Relaxed structures: Ti2NbN3

A uniaxial stress strained Ti2NbN3 along [0001]. Positive strain is tensile. Indices refer to the conventional cell of the ordered crystal (P-3m1). On the cubic axes of the simpler crystal in which Ti and Nb aren't told apart, [0001] is of the type <111>. The atoms and the rest of the lattice relaxed, so that the only stress is the imposed one.

Ti2NbN3 (P-3m1), -1.5% uniaxial strain along [0001], relaxed in PBE (Quantum ESPRESSO):
{"group": "P-3m1", "cell": {"a": 3.048, "c": 7.411}, "sites": [["N", "1b", 0, 0, 0.5], ["N", "2d", "1/3", "2/3", 0.1781], ["Nb", "1a", 0, 0, 0], ["Ti", "2d", "1/3", "2/3", 0.6636]]}

Ti2NbN3 (P-3m1), -0.75% uniaxial strain along [0001], relaxed in PBE (Quantum ESPRESSO):
{"group": "P-3m1", "cell": {"a": 3.04, "c": 7.467}, "sites": [["N", "1b", 0, 0, 0.5], ["N", "2d", "1/3", "2/3", 0.1783], ["Nb", "1a", 0, 0, 0], ["Ti", "2d", "1/3", "2/3", 0.6633]]}

Ti2NbN3 (P-3m1), +0.75% uniaxial strain along [0001], relaxed in PBE (Quantum ESPRESSO):
{"group": "P-3m1", "cell": {"a": 3.026, "c": 7.58}, "sites": [["N", "1b", 0, 0, 0.5], ["N", "2d", "1/3", "2/3", 0.1789], ["Nb", "1a", 0, 0, 0], ["Ti", "2d", "1/3", "2/3", 0.6627]]}

Ti2NbN3 (P-3m1), +1.5% uniaxial strain along [0001], relaxed in PBE (Quantum ESPRESSO):
{"group": "P-3m1", "cell": {"a": 3.019, "c": 7.636}, "sites": [["N", "1b", 0, 0, 0.5], ["N", "2d", "1/3", "2/3", 0.1792], ["Nb", "1a", 0, 0, 0], ["Ti", "2d", "1/3", "2/3", 0.6624]]}

Ti2NbN3 (P-3m1), +1.5% uniaxial strain along [0001], other dimensions held, relaxed in PBE (Quantum ESPRESSO):
{"group": "P-3m1", "cell": {"a": 3.033, "c": 7.636}, "sites": [["N", "1b", 0, 0, 0.5], ["N", "2d", "1/3", "2/3", 0.1789], ["Nb", "1a", 0, 0, 0], ["Ti", "2d", "1/3", "2/3", 0.6626]]}
